Ta8C3N5 (Pmmm)

Ta8C3N5 was built from Nb8C3N5 (Pmmm; itself made from NbN by substitution) by replacing Nb by Ta.

PBE: plane-wave DFT (VASP), gave the structure
PET-OMat-S: machine-learned potential, relaxed for itself

Computing times, on virtual CPUs of a shared server
Method | k-points | One run
PBE (VASP) | 10×7×3 | 2.6 min on 6 CPUs
SCAN (VASP) | 10×7×3 | 4.6 min on 8 CPUs
PET-OMat-S | n/a | under 1 s on 1 CPU
One run is the wall time to compute the 16-atom cell from scratch, at fixed geometry with those k-points, plus any analysis of its bands, orbitals and charges, which differs between methods.

The density of states is a broadened average over interpolated bands, and can be 20% or more from the value at the Fermi level itself. The formation energy's elemental references include diamond-cubic C.

The crystal is orthorhombic (Pmmm). Its primitive cell in extended XYZ format, in Å:
16
Lattice="-3.1252 0 0 0 -4.4139 0 0 0 12.7768" pbc="T T T"
C 0 0 4.841
C 0 0 7.935
C -1.563 -2.207 0
N 0 0 1.664
N -1.563 -2.207 3.117
N -1.563 -2.207 6.388
N -1.563 -2.207 9.66
N 0 0 11.113
Ta 0 -2.207 1.468
Ta -1.563 0 3.333
Ta 0 -2.207 4.742
Ta -1.563 0 6.388
Ta 0 -2.207 8.035
Ta -1.563 0 9.444
Ta 0 -2.207 11.308
Ta -1.563 0 0

Property | PBE | PET-OMat-S
Formation energy (eV/atom) | −0.810 | −0.840
Volume per atom (Å³) | 11.02 | 11.03
Bulk modulus (GPa) | n/a | 310
Density of states within 0.4 eV of E_F (states/eV per atom) | 0.34 | n/a

It has no band gap in PBE, and the states at the Fermi level are mainly Ta d.

At 0 K, PET-OMat-S finds it unstable, with imaginary vibration in a supercell of 64 atoms (down to 111i cm⁻¹).